Crystal record: Y3PtAl3Si2 (P-62m)

This crystal was derived from Y3CoAl3Si2 (P-62m) by replacing Co by Pt.

The DFT code relaxed the cell in r2SCAN, with the DFT code's soft PAW datasets, plane waves to 500 eV, Gaussian smearing of 0.1 eV. A copy was also relaxed with the hybrid HSE06 and PBEsol.

Computing times, on virtual CPUs of a shared AMD EPYC server
Method | k-points | One run
r2SCAN | 5×5×7 | 35 s on 1 CPU
PBEsol | 5×5×7 | 14 s on 1 CPU
r2SCAN+rVV10 | 5×5×7 | 26 s on 1 CPU
HSE06 | 5×5×7 | 61 s on 4 CPUs
One run is the wall time to compute the 9-atom cell from scratch, at fixed geometry with those k-points, plus any analysis of its bands, orbitals and charges, which differs between methods.

The resistivity is only the part that phonons cause in a perfect, ordered crystal, by the Boltzmann equation with harmonic phonons and no thermal expansion. In tests, half of 74 compounds measured 1.1 to 2 times r2SCAN's value, or 1.2 to 2.1 times PBEsol's, in part from their defects. A quarter measured more, carbides often several times as much, and a few about a third less than was computed. Spin-orbit coupling is left out, and can matter with Pt: in tests with Ta, W, Re, Ir and Pt, leaving it out put the resistivity 4 to 36% low. The mean over directions is the inverse of the mean conductivity, and is near a polycrystal's value. HSE06 tends to make a metal's bands too wide and its moments too large, so a GGA is often nearer to measurement.

The crystal is hexagonal (P-62m). Its primitive cell in POSCAR format:
Y3PtAl3Si2
1.0
6.8873 0 0
-3.4436 5.9645 0
0 0 4.2362
Al Si Pt Y
3 2 1 3
Direct
0.765 0 0.5
0.235 0.235 0.5
0 0.765 0.5
0.3333 0.6667 0.5
0.6667 0.3333 0.5
0 0 0
0.4189 0 0
0.5811 0.5811 0
0 0.4189 0

Property | Method and value
Formation energy (eV/atom) | r2SCAN gives −0.956, HSE06 gives −1.000, PBEsol gives −0.929
Volume per atom (Å³) | r2SCAN gives 19.34, HSE06 gives 19.22, PBEsol gives 18.90
Resistivity from phonons at 300 K (mean over directions), in μΩ cm | r2SCAN gives 62.3, PBEsol gives 50.7
Bulk modulus (GPa) | HSE06 gives 106, PBEsol gives 107

It has no band gap in r2SCAN. It has none in HSE06 either.

At 0 K, r2SCAN finds no imaginary vibration in a supercell of 108 atoms.